Crystal record: LuPo (P63/mmc)

LuPo was built from ScPo (P63/mmc) by replacing Sc by Hf, then replacing Hf by Lu.

How was it computed?
r2SCAN: meta-GGA DFT (our DFT code), gave the structure
HSE06: hybrid DFT (our DFT code), relaxed for itself
PBEsol: plane-wave DFT (our DFT code), relaxed for itself

Computing times, on virtual CPUs of a shared AMD EPYC server
Method | k-points | One run
r2SCAN (our DFT code) | 12×12×5 | 52 s on 1 CPU
r2SCAN (VASP) | 12×12×5 | not given
PBEsol (our DFT code) | 12×12×5 | 47 s on 1 CPU
r2SCAN+rVV10 (VASP) | 12×12×5 | not given
TM (VASP) | 12×12×5 | not given
HSE06 (our DFT code) | 11×11×5 | 59 s on 16 CPUs
HISS (our DFT code) | 11×11×5 | 63 s on 16 CPUs
One run is the wall time to compute the 4-atom cell from scratch, at fixed geometry with those k-points, plus any analysis of its bands, orbitals and charges, which differs between methods.

Spin-orbit coupling splits the 6p bands of Po by 2 eV or more, so the gaps, masses and densities of states of a method without it are rough. HSE06 tends to make a metal's bands too wide and its moments too large, so a GGA is often nearer to measurement. The density of states is a broadened average over interpolated bands, and can be 20% or more from the value at the Fermi level itself.

Where are the atoms?
data_LuPo
_symmetry_space_group_name_H-M 'P63/mmc'
_symmetry_Int_Tables_number 194
_cell_length_a 4.123
_cell_length_b 4.123
_cell_length_c 8.221
_cell_angle_alpha 90
_cell_angle_beta 90
_cell_angle_gamma 120
loop_
_atom_site_label
_atom_site_fract_x
_atom_site_fract_y
_atom_site_fract_z
Lu1 0.3333 0.6667 0.25
Po1 0 0 0

What is known of its stability?
At 0 K, r2SCAN finds no imaginary vibration at the zone centre, though the machine-learned potential PET-MAD-S 1.6 finds a vibration that is very soft or unstable.

What does the calculation predict?
Formation energy (eV/atom): r2SCAN gives −0.840, HSE06 gives −0.895, PBEsol gives −0.714
Volume per atom (Å³): r2SCAN gives 30.26, HSE06 gives 30.44, PBEsol gives 29.21
Bulk modulus (GPa): r2SCAN gives 57, HSE06 gives 54, PBEsol gives 57
Density of states at E_F (states/eV per atom): r2SCAN gives 0.65, HSE06 gives 0.54, PBEsol gives 0.71
Shear modulus (GPa): r2SCAN gives 27, HSE06 gives 26, PBEsol gives 27

It has no band gap in r2SCAN, and the states at the Fermi level are mainly Lu d. It has none in HSE06 or HISS either.

What has been measured?
A sample of this composition has been made, with a cell that fits Fm-3m (Kershner et al., 1966).